Relaxed structures: In4P2AsSb

In In4P2AsSb, one Sb atom in 4 was replaced by Si, Sn or Te. All runs used one cell of 32 atoms, in which the atoms and the lattice relaxed.

Si substituting for Sb in In4P2AsSb (P-42m), 1 in 4, relaxed in r2SCAN (VASP):
{"group": "I-42m", "cell": {"a": 12.159, "c": 12.196}, "sites": [["As", "8i", 0.2482, 0.2482, 0.0008], ["In", "8i", 0.1195, 0.1195, 0.1239], ["In", "8i", 0.13, 0.13, 0.6339], ["In", "16j", 0.1293, 0.3696, 0.3656], ["P", "16j", 0.0005, 0.2483, 0.248], ["Sb", "2b", 0, 0, 0.5], ["Sb", "4c", 0, 0.5, 0], ["Si", "2a", 0, 0, 0]]}

Si substituting for Sb in In4P2AsSb (P-42m), 1 in 4, relaxed in PBEsol (VASP):
{"group": "I-42m", "cell": {"a": 12.103, "c": 12.141}, "sites": [["As", "8i", 0.2481, 0.2481, 0.001], ["In", "8i", 0.1195, 0.1195, 0.1241], ["In", "8i", 0.13, 0.13, 0.6342], ["In", "16j", 0.1293, 0.3697, 0.3655], ["P", "16j", 0.0007, 0.2482, 0.2479], ["Sb", "2b", 0, 0, 0.5], ["Sb", "4c", 0, 0.5, 0], ["Si", "2a", 0, 0, 0]]}

Sn substituting for Sb in In4P2AsSb (P-42m), 1 in 4, relaxed in r2SCAN (VASP):
{"group": "I-42m", "cell": {"a": 12.222, "c": 12.281}, "sites": [["As", "8i", 0.2495, 0.2495, 0.0003], ["In", "8i", 0.1266, 0.1266, 0.1327], ["In", "8i", 0.1292, 0.1292, 0.6332], ["In", "16j", 0.1286, 0.3704, 0.8671], ["P", "16j", 0.0001, 0.2505, 0.2509], ["Sb", "2b", 0, 0, 0.5], ["Sb", "4c", 0, 0.5, 0], ["Sn", "2a", 0, 0, 0]]}

Sn substituting for Sb in In4P2AsSb (P-42m), 1 in 4, relaxed in PBEsol (VASP):
{"group": "I-42m", "cell": {"a": 12.17, "c": 12.223}, "sites": [["As", "8i", 0.2495, 0.2495, 0.0004], ["In", "8i", 0.1268, 0.1268, 0.1329], ["In", "8i", 0.1292, 0.1292, 0.6335], ["In", "16j", 0.1286, 0.3703, 0.8668], ["P", "16j", 0.0002, 0.2504, 0.2507], ["Sb", "2b", 0, 0, 0.5], ["Sb", "4c", 0, 0.5, 0], ["Sn", "2a", 0, 0, 0]]}

Te substituting for Sb in In4P2AsSb (P-42m), 1 in 4, relaxed in r2SCAN (VASP):
{"group": "I-42m", "cell": {"a": 12.263, "c": 12.297}, "sites": [["As", "8i", 0.2498, 0.2498, 0.9987], ["In", "8i", 0.1298, 0.1298, 0.633], ["In", "8i", 0.1347, 0.1347, 0.139], ["In", "16j", 0.129, 0.3704, 0.3662], ["P", "16j", 0.0012, 0.2499, 0.7499], ["Sb", "2b", 0, 0, 0.5], ["Sb", "4c", 0, 0.5, 0], ["Te", "2a", 0, 0, 0]]}

Te substituting for Sb in In4P2AsSb (P-42m), 1 in 4, relaxed in PBEsol (VASP):
{"group": "I-42m", "cell": {"a": 12.211, "c": 12.243}, "sites": [["As", "8i", 0.2499, 0.2499, 0.9986], ["In", "8i", 0.1294, 0.1294, 0.6328], ["In", "8i", 0.1338, 0.1338, 0.1383], ["In", "16j", 0.1286, 0.3708, 0.3663], ["P", "16j", 0.0013, 0.25, 0.7498], ["Sb", "2b", 0, 0, 0.5], ["Sb", "4c", 0, 0.5, 0], ["Te", "2a", 0, 0, 0]]}
